Relaxed structures: InAl3N2As2

Films of InAl3N2As2 with (11-20) faces were cut to different thicknesses. Each has the bulk's composition, and bare surfaces. Indices refer to the conventional cell of the ordered crystal (P3m1). The in-plane lattice was held at the bulk's, and all atoms relaxed.

InAl3N2As2 (P3m1), relaxed in PBEsol:
{"group": "P3m1", "cell": {"a": 3.644, "c": 12.134}, "sites": [["Al", "1b", "1/3", "2/3", 0.5039], ["Al", "1c", "2/3", "1/3", 0.2157], ["Al", "1c", "2/3", "1/3", 0.792], ["As", "1b", "1/3", "2/3", 0.7039], ["As", "1c", "2/3", "1/3", 0.4178], ["In", "1b", "1/3", "2/3", 0.0001], ["N", "1b", "1/3", "2/3", 0.1797], ["N", "1c", "2/3", "1/3", 0.9469]]}

The (11-20) surface of InAl3N2As2 (P3m1), 3.6 Å film, relaxed in PBEsol:
16
Lattice="12.1336 0 0 0 6.3121 0 0 0 14.8222" pbc="T T F"
As 3.815 1.237 6
As 6.977 5.21 6.007
N 0.984 5.475 6.812
Al 5.916 0.754 7.093
Al 9.099 5.392 7.148
Al 2.743 5.702 7.112
N 9.929 0.679 7.302
In 11.983 0.8 7.254
N 9.929 3.835 7.521
In 11.983 3.956 7.568
Al 9.099 2.236 7.674
Al 2.743 2.546 7.71
Al 5.916 3.91 7.729
N 0.984 2.319 8.01
As 6.977 2.054 8.815
As 3.815 4.393 8.822

The (11-20) surface of InAl3N2As2 (P3m1), 5.5 Å film, relaxed in PBEsol:
24
Lattice="12.1336 0 0 0 6.3121 0 0 0 16.6444" pbc="T T F"
As 3.551 1.294 6.03
As 7.06 5.014 6.038
Al 5.846 0.702 6.607
N 0.806 5.299 6.629
Al 2.594 5.525 6.678
In 12.036 0.842 6.774
N 9.97 0.968 6.87
Al 9.247 5.584 6.971
Al 2.724 2.003 8.322
As 6.957 2.022 8.322
N 0.806 2.147 8.322
Al 9.472 2.102 8.322
In 0.041 4.196 8.322
As 3.804 4.21 8.322
N 9.883 4.259 8.322
Al 6.299 4.35 8.322
Al 9.247 5.584 9.674
N 9.97 0.968 9.774
In 12.036 0.842 9.871
Al 5.846 0.702 10.037
N 0.806 5.299 10.016
Al 2.594 5.525 9.966
As 3.551 1.294 10.615
As 7.06 5.014 10.606

The (11-20) surface of InAl3N2As2 (P3m1), 7.3 Å film, relaxed in PBEsol:
32
Lattice="12.1336 0 0 0 6.3121 0 0 0 18.4666" pbc="T T F"
As 3.597 1.286 5.902
As 7.076 5.082 5.93
Al 5.863 0.712 6.649
N 0.822 5.337 6.669
Al 2.607 5.58 6.674
In 11.972 0.81 6.919
N 9.936 0.861 7.153
Al 9.148 5.514 7.187
Al 2.679 2.056 8.105
Al 6.136 4.293 8.06
N 0.78 2.136 8.322
As 6.986 2.073 8.316
In 0.056 4.192 8.269
As 3.693 4.236 8.315
N 9.933 4.198 8.348
Al 9.476 2.132 8.417
Al 9.476 5.288 10.049
N 9.933 1.042 10.118
N 0.78 5.292 10.144
In 0.056 1.036 10.197
As 3.693 1.08 10.152
As 6.986 5.229 10.151
Al 6.136 1.137 10.407
Al 2.679 5.212 10.362
Al 9.148 2.358 11.28
N 9.936 4.017 11.314
In 11.972 3.966 11.548
N 0.822 2.181 11.798
Al 2.607 2.424 11.793
Al 5.863 3.868 11.818
As 7.076 1.926 12.537
As 3.597 4.442 12.565

The (11-20) surface of InAl3N2As2 (P3m1), 9.1 Å film, relaxed in PBEsol:
40
Lattice="12.1336 0 0 0 6.3121 0 0 0 20.2888" pbc="T T F"
As 3.571 1.276 5.842
As 7.123 5.053 5.949
Al 5.856 0.693 6.548
Al 2.562 5.575 6.592
N 0.779 5.328 6.676
In 11.925 0.797 6.931
N 9.909 0.846 7.25
Al 9.108 5.511 7.33
Al 2.678 2.054 8.057
Al 6.157 4.302 8.075
As 6.983 2.076 8.166
As 3.704 4.232 8.188
N 0.786 2.148 8.302
In 0.039 4.191 8.312
Al 9.467 2.112 8.548
N 9.93 4.181 8.521
In 0.121 1.097 10.144
As 3.555 1.116 10.144
Al 6.002 1.116 10.144
N 10.026 1.169 10.144
Al 2.607 5.225 10.144
Al 9.59 5.249 10.144
N 0.705 5.258 10.144
As 7.072 5.266 10.144
Al 9.467 2.112 11.741
N 9.93 4.181 11.768
N 0.786 2.148 11.987
In 0.039 4.191 11.977
As 6.983 2.076 12.123
As 3.704 4.232 12.101
Al 2.678 2.054 12.232
Al 6.157 4.302 12.214
N 9.909 0.846 13.039
Al 9.108 5.511 12.959
In 11.925 0.797 13.358
N 0.779 5.328 13.613
Al 5.856 0.693 13.741
Al 2.562 5.575 13.696
As 7.123 5.053 14.34
As 3.571 1.276 14.447
